Computed properties of Y2CS (R-3m)

The starting structure is a calculated one from the Alexandria database (agm001935705).

How was it computed?
We optimised the atoms and lattice with plane-wave r2SCAN in VASP, keeping the symmetry. We then ran the hybrid HSE06 (VASP) and RPA@r2SCAN (VASP) on the result. For comparison we relaxed it with PBEsol (VASP).

Computing times, on virtual CPUs of a shared AMD EPYC server
Method | k-points | One run
r2SCAN (VASP) | 11×11×11 | not given
r2SCAN (GPAW) | 11×11×11 | 6.1 min on 8 CPUs
PBEsol (VASP) | 11×11×11 | not given
LAK (VASP) | 11×11×11 | not given
r2SCAN-L (VASP) | 11×11×11 | not given
HSE06 (VASP) | 10×10×10 | not given
RPA@r2SCAN (VASP) | n/a | not given
One run is the wall time to compute the 4-atom cell from scratch, at fixed geometry with those k-points, plus any analysis of its bands, orbitals and charges, which differs between methods. HSE06 (VASP) takes its exact exchange from every second k-point along each axis. The RPA's time for a cell covers about twenty starts of its program, on the primitive cell and several k-meshes, which count as one run.

The formation energy's elemental references include diamond-cubic C and the S8 molecule. The RPA's numerical error is about 5 meV per atom in a crystal with a clear gap and 15 in one without, or at times three times that, so it doesn't resolve smaller differences. The density of states is a broadened average over interpolated bands, and can be 20% or more from the value at the Fermi level itself.

What does the calculation predict?
Property | Method and value
Band gap (eV) | r2SCAN gives 0.12, HSE06 gives 0.46, PBEsol gives 0.00
Formation energy (eV/atom) | r2SCAN gives −1.597, PBEsol gives −1.376, RPA@r2SCAN gives −1.619
Volume per atom (Å³) | r2SCAN gives 19.04, PBEsol gives 18.35
Density of states at E_F (states/eV per atom) | PBEsol gives 0.10

What is known of its stability?
At 0 K, the machine-learned potential PET-MAD-S 1.6 finds no imaginary vibration in a supercell of 32 atoms.

Where are the atoms?
{"space_group": "R-3m (No. 166, hexagonal axes)", "abc_angstrom": [3.72, 3.72, 19.062], "angles": [90, 90, 120], "sites": [["C", "3a", 0, 0, 0], ["S", "3b", 0, 0, 0.5], ["Y", "6c", 0, 0, 0.2629]]}